Magnetic moments of Ag2MnInF7 (Imma)

The starting structure is that of Ag2NiInF7 (Imma), with Ni replaced by Mn.

VASP relaxed the atoms and the lattice in PBE+U, with PBE PAW potentials (F, Mn_pv, Ag, In_d), a 520 eV cutoff, Gaussian smearing of 0.05 eV, U = 3.9 eV on Mn d and 4×4×4 k-points along the computed cell's own vectors. r2SCAN was run once at that geometry, with no U, from the same starting spins. The spins are collinear and spin–orbit coupling is left out, so no moment has an orbital part. An atom's moment is the part within a sphere round it, so the atoms' moments needn't add up to the cell's. In a test, such moments on V to Ni lay typically 0.2 to 0.4 μB from measured ordered moments. In a test, a search of spin orders like the one below ended with antiparallel spins for three in four known antiferromagnets, and with parallel ones for seven in eight ferromagnets.

Computing times, on virtual CPUs of a shared server
Method | k-points | Work | Runs | Total CPU time
PBE+U (VASP) | 4×4×4 | 1 cell of 22 atoms, relaxed | 5 | 3.7 h
r2SCAN (VASP) | 4×4×4 | 1 cell of 22 atoms, fixed geometry | 1 | 93 min
A total includes any relaxation, mostly from another method's geometry, and further runs for band edges, spin states, other properties or references, whose cells and meshes can differ.

The PBE+U formation energy is against the pure elements, each relaxed by the same method but with no U on Mn. It includes the fitted corrections of Wang et al. (2021) that the Materials Project uses: −0.462 eV for each F and −1.668 eV for each Mn. In a test on known compounds, such values lay typically 0.05 eV per atom from measured enthalpies, and over 0.18 in one case of ten. It doesn't show whether the crystal is stable against other compounds.

Property | Method and value
Net spin moment of the 22-atom cell | PBE+U gives 0.00 μB, r2SCAN gives 0.00 μB
Formation energy | PBE+U gives −2.288 eV/atom
Volume | PBE+U gives 15.71 Å³ per atom

In PBE+U the state given has antiparallel spins that cancel, and a gap at the computed k-points. Its spins started with sizes of 5 μB on Mn. The crystal was first relaxed from a start with parallel spins, and one other pattern of signs was then tried at that geometry. That lay 8 meV per atom of Mn below the first state, so it was relaxed in its turn and is the one given. The first had parallel spins, with a net moment of 10.00 μB for this cell. So small a difference leaves the true order open. The relaxation kept the symmetry of the atoms and their starting spins. Any distortions of under 0.02 Å were then averaged out.

The crystal is orthorhombic (Imma). Its 22-atom cell in fractional coordinates:
a, b, c = 7.874, 7.874, 7.874 Å; α, β, γ = 120.8°, 90.23°, 118.95°
F 0.3304 0.7347 0.5957
F 0.639 0.7347 0.9043
F 0.0564 0.6405 0.8189
F 0.3216 0.2375 0.6811
F 0.3216 0.6405 0.0841
F 0.0564 0.2375 0.4159
F 0.9436 0.7625 0.5841
F 0.6784 0.3595 0.9159
F 0.6784 0.7625 0.3189
F 0.9436 0.3595 0.1811
F 0.0855 0.8355 0.25
F 0.6696 0.2653 0.4043
F 0.361 0.2653 0.0957
F 0.9145 0.1645 0.75
Mn 0 0 0.5
Mn 0 0.5 0
Ag 0.5 0 0.5
Ag 0 0 0
Ag 0.5 0.5 0.5
Ag 0.5 0 0
In 0 0.5 0.5
In 0.5 0.5 0

Spin moments in μB, in the same order of atoms:
PBE+U: 0.00 0.00 −0.01 0.01 −0.01 0.01 0.01 −0.01 0.01 −0.01 0.00 0.00 0.00 0.00 4.66 −4.66 0.00 0.00 0.00 0.00 0.00 0.00
r2SCAN: 0.00 0.00 −0.02 0.02 −0.02 0.02 0.02 −0.02 0.02 −0.02 0.00 0.00 0.00 0.00 4.59 −4.59 0.00 0.00 0.00 0.00 0.00 0.00